Relaxed structures: SnSiTe3

In SnSiTe3, one Sn atom in 6 was replaced by In or Sb. All runs used one cell of 30 atoms, in which the atoms and the lattice relaxed.

SnSiTe3 (P-1), relaxed in r2SCAN:
{"group": "P-1", "cell": {"a": 4.126, "b": 8.0, "c": 10.973, "alpha": 95.52, "beta": 100.74, "gamma": 90.08}, "sites": [["Si", "2i", 0.4262, 0.4764, 0.8522], ["Sn", "2i", 0.2453, 0.2142, 0.4884], ["Te", "2i", 0.1481, 0.5508, 0.2976], ["Te", "2i", 0.3339, 0.948, 0.6708], ["Te", "2i", 0.4995, 0.2565, 0.0041]]}

In substituting for Sn in SnSiTe3 (P-1), 1 in 6, relaxed in r2SCAN:
30
Lattice="0.8622 4.1633 -7.9631 -10.577 -2.0814 0.1096 -0.8639 8.3341 7.967" pbc="T T T"
Te 0.626 6.248 -5.937
Te -2.793 4.069 -4.376
Si -1.148 2.083 -4.193
Si -1.185 6.236 -4.179
Si -8.589 4.153 -3.714
Te -6.986 2.086 -3.495
Te -7.019 6.246 -3.486
Te 0.199 2.079 -2.078
Te 0.187 6.238 -2.064
Sn -5.039 0.011 -1.609
Sn -5.028 4.162 -1.609
Sn -5.021 8.323 -1.624
Te -3.353 10.416 -0.455
Te -3.421 2.085 -0.351
Te -3.411 6.244 -0.365
Te -7.096 -0.023 0.588
Te -7.145 4.173 0.559
Te -7.086 8.361 0.578
In -5.385 10.418 1.682
Sn -5.54 2.086 1.804
Sn -5.527 6.256 1.795
Te -0.242 6.252 2.03
Te -10.783 8.343 2.128
Te -3.611 4.161 3.6
Te -3.652 8.428 3.589
Si -2.052 6.262 3.79
Si -9.427 8.34 4.248
Si -9.459 4.17 4.251
Te -7.864 6.249 4.469
Te -0.678 6.25 5.904

In substituting for Sn in SnSiTe3 (P-1), 1 in 6, relaxed in PBEsol:
30
Lattice="0.8489 4.1556 -7.6571 -10.1661 -2.0778 0.132 -0.8485 8.3101 7.6566" pbc="T T T"
Te -2.754 4.069 -4.22
Si -1.101 2.083 -4.045
Si -1.153 6.212 -4.034
Si -8.186 4.142 -3.527
Te -6.571 2.08 -3.321
Te -6.622 6.235 -3.297
Te 0.204 2.044 -1.899
Te 0.181 6.187 -1.891
Te 0.152 10.35 -1.879
Sn -4.764 -0.002 -1.56
Sn -4.756 4.153 -1.565
Sn -4.752 8.305 -1.572
Te -3.164 2.077 -0.309
Te -3.151 6.231 -0.317
Te -3.136 10.384 -0.332
Te -6.994 0.008 0.496
Te -6.993 4.161 0.507
Te -6.988 8.313 0.491
In -5.386 10.394 1.669
Sn -5.407 2.07 1.754
Sn -5.402 6.252 1.751
Te -10.357 0.035 1.987
Te -10.368 4.192 1.992
Te -10.32 8.351 1.973
Te -3.57 4.152 3.437
Te -3.598 8.401 3.44
Si -2.012 6.259 3.626
Si -9.062 4.152 4.144
Si -9.005 8.311 4.123
Te -7.451 6.218 4.354

Sb substituting for Sn in SnSiTe3 (P-1), 1 in 6, relaxed in r2SCAN:
30
Lattice="0.7811 4.2074 -7.949 -10.6637 -2.1001 -0.0041 -0.7815 8.3971 7.9393" pbc="T T T"
Te -10.053 4.212 -5.905
Te -2.743 4.176 -4.329
Si -1.204 6.286 -4.152
Si -1.177 2.115 -4.121
Si -8.7 4.205 -3.786
Te -7.13 2.1 -3.61
Te -7.156 6.313 -3.585
Te 0.19 2.098 -2.014
Te 0.149 6.28 -2.034
Sn -4.983 0.055 -1.778
Sn -4.989 8.349 -1.786
Sn -5.03 4.206 -1.702
Te -3.445 2.113 -0.418
Te -3.443 6.301 -0.42
Te -3.513 10.504 -0.392
Te -7.205 0.004 0.406
Te -7.202 4.194 0.445
Te -7.209 8.399 0.393
Sb -5.702 10.505 1.54
Sn -5.596 2.119 1.725
Sn -5.608 6.285 1.719
Te -10.835 4.211 2.021
Te -10.834 8.404 2.042
Te -3.53 4.2 3.606
Te -3.52 8.427 3.619
Si -1.983 6.307 3.775
Si -9.485 4.206 4.143
Si -9.464 8.391 4.148
Te -7.922 6.296 4.347
Te -0.639 6.304 5.895

Sb substituting for Sn in SnSiTe3 (P-1), 1 in 6, relaxed in PBEsol:
30
Lattice="0.8113 4.2336 -7.6518 -10.1543 -2.114 0.0863 -0.8079 8.4351 7.6352" pbc="T T T"
Te -2.711 4.203 -4.221
Si -1.171 6.325 -4.053
Si -1.153 2.125 -4.02
Si -8.192 4.226 -3.562
Te -6.624 2.111 -3.349
Te -6.647 6.339 -3.314
Te 0.167 2.091 -1.879
Te 0.139 6.289 -1.903
Sn -4.72 8.404 -1.654
Sn -4.728 0.037 -1.64
Sn -4.749 4.223 -1.603
Te -3.155 2.123 -0.355
Te -3.152 6.326 -0.357
Te -3.215 10.557 -0.321
Te -6.983 0.009 0.475
Te -6.987 4.214 0.481
Te -6.976 8.438 0.452
Sb -5.446 10.558 1.607
Sn -5.375 2.134 1.737
Sn -5.386 6.311 1.73
Te -10.309 0.017 1.937
Te -10.285 4.246 1.926
Te -10.304 8.456 1.94
Te -3.514 4.224 3.418
Te -3.517 8.471 3.417
Si -1.974 6.341 3.569
Si -8.999 4.221 4.091
Si -8.983 8.424 4.082
Te -7.436 6.321 4.336
Te -0.69 6.324 5.731
